Crystal record: RbMgAsBr6 (P312)

RbMgAsBr6 was derived from RbMgBiCl6 (P312) by replacing Bi by As, then replacing Cl by Br.

Structure relaxed by HSE06 in our DFT code. Also run on that structure: G0W0@r2SCAN (VASP). Relaxed separately: r2SCAN (our DFT code).

Computing times, on virtual CPUs of a shared AMD EPYC server
Method | k-points | One run
HSE06 (our DFT code) | 3×3×2 | 91 s on 1 CPU
r2SCAN (our DFT code) | 5×5×4 | 52 s on 1 CPU
r2SCAN+SOC (our DFT code) | 5×5×4 | 1.7 min on 2 CPUs
G0W0@r2SCAN (VASP) | 3×3×2 | not given
evGW0@r2SCAN (VASP) | 2×2×2 | not given
G0W0+BSE (VASP) | 4×4×3 | not given
One run is the wall time to compute the 9-atom cell from scratch, at fixed geometry with those k-points, plus any analysis of its bands, orbitals and charges, which differs between methods. Semilocal runs correct the energies, forces and stresses of HSE06 (our DFT code) for a coarse k-mesh, and a single run's time leaves them out. The time of a method with +BSE in its name includes its semilocal bands and screening, but not the run whose gap it borrows.

The G0W0@r2SCAN k-mesh misses a band edge, which was reached by a step of 0.11 eV along the r2SCAN bands. The formation energy's elemental references include the Br2 molecule. The HSE06 k-mesh is coarse, which can put its gap about 0.05 eV off.

Band gap (eV): HSE06 gives 3.93, G0W0@r2SCAN gives 4.94, r2SCAN gives 3.37
Formation energy (eV/atom): HSE06 gives −1.222, r2SCAN gives −1.339
Volume per atom (Å³): HSE06 gives 35.77, r2SCAN gives 35.29
Harmonic-mean electron mass (m_e): r2SCAN gives 1.669

In HSE06 the gap is nearly direct. The self-consistent evGW0@r2SCAN in the program VASP gives a band gap of 5.25 eV. Local-orbital LDA in the program CP2K disagrees on the harmonic-mean electron mass, giving 1.169 m_e. Excitons were added by the Bethe-Salpeter equation (G0W0+BSE, in VASP), on PBEsol bands moved rigidly to the gap of G0W0@r2SCAN. In tests, such excitons' binding energies lay up to 35% above those of published calculations. The ions are held still. In a polar crystal their screening weakens the real binding, at times severalfold if it is well under 1 eV. The equation's k-mesh and limited bands can put its refractive index 5% off, or 10% near the absorption edge. Too narrow a borrowed gap puts the excitons too low by as much, and an index too high. In G0W0+BSE, the lowest direct exciton's binding energy is 0.96 eV, the lowest bright exciton's energy is 4.00 eV and the mean refractive index at 589 nm is 2.05. The binding energy counts from the smallest direct gap, and that exciton is bright.

At 0 K, HSE06 finds no imaginary vibration at the zone centre, though the machine-learned potential PET-OMat-S finds almost no stiffness against one strain.

{"space_group": "P312 (No. 149)", "abc_angstrom": [6.906, 6.906, 7.795], "angles": [90, 90, 120], "sites": [["Mg", "1f", 0.6667, 0.3333, 0.5], ["Br", "6l", 0.0024, 0.3709, 0.3044], ["Rb", "1a", 0, 0, 0], ["As", "1d", 0.3333, 0.6667, 0.5]]}

Rb has 6 Br at 3.49 Å; Mg has 6 Br at 2.68 Å; As has 6 Br at 2.66 Å.